Ta4C3O (Pm-3m)

This crystal was modelled from TaC (Fm-3m) by replacing 25% of the C by O in an ordered pattern.

How was it computed?
We optimised the atoms and lattice with plane-wave r2SCAN in VASP, keeping the symmetry. We then ran the hybrid HSE06 (VASP) on the result. For comparison we relaxed it with PBEsol (VASP) and the machine-learned potential SevenNet-0.

Computing times, on virtual CPUs of a shared Intel Xeon server
Method | k-points | One run
r2SCAN (VASP) | 9×9×9 | not given
r2SCAN (GPAW) | 9×9×9 | 6.7 min on 8 CPUs
PBEsol (VASP) | 9×9×9 | not given
TPSS (VASP) | 9×9×9 | not given
TM (VASP) | 9×9×9 | not given
HSE06 (VASP) | 8×8×8 | not given
SevenNet-0 | n/a | under 1 s on 1 CPU
One run is the wall time to compute the 8-atom cell from scratch, at fixed geometry with those k-points, plus any analysis of its bands, orbitals and charges, which differs between methods. HSE06 (VASP) takes its exact exchange from every second k-point along each axis.

A machine-learned potential finds that this structure, once disturbed, distorts and gains at least 10 meV per atom. The formation energy's elemental references include diamond-cubic C. HSE06 tends to make a metal's bands too wide and its moments too large, so a GGA is often nearer to measurement. The density of states is a broadened average over interpolated bands, and can be 20% or more from the value at the Fermi level itself.

Where are the atoms?
{"space_group": "Pm-3m (No. 221)", "abc_angstrom": [4.46, 4.46, 4.46], "angles": [90, 90, 90], "sites": [["O", "1b", 0.5, 0.5, 0.5], ["C", "3d", 0, 0, 0.5], ["Ta", "1a", 0, 0, 0], ["Ta", "3c", 0, 0.5, 0.5]]}

What does the calculation predict?
Property | r2SCAN | HSE06 | PBEsol | SevenNet-0
Formation energy (eV/atom) | −0.826 | n/a | −0.801 | −0.770
Volume per atom (Å³) | 11.09 | n/a | 10.91 | 11.22
Bulk modulus (GPa) | n/a | n/a | 333 | 308
Density of states within 0.4 eV of E_F (states/eV per atom) | 0.38 | 0.31 | 0.39 | n/a
Shear modulus (GPa) | n/a | n/a | 168 | 108
Debye temperature from elasticity (K) | n/a | n/a | 505 | 410

It has no band gap in r2SCAN, and the states at the Fermi level are mainly Ta d. It has none in HSE06 either.

What is known of its stability?
At 0 K, PBEsol finds it unstable, with imaginary vibration at the zone centre (down to 77i cm⁻¹).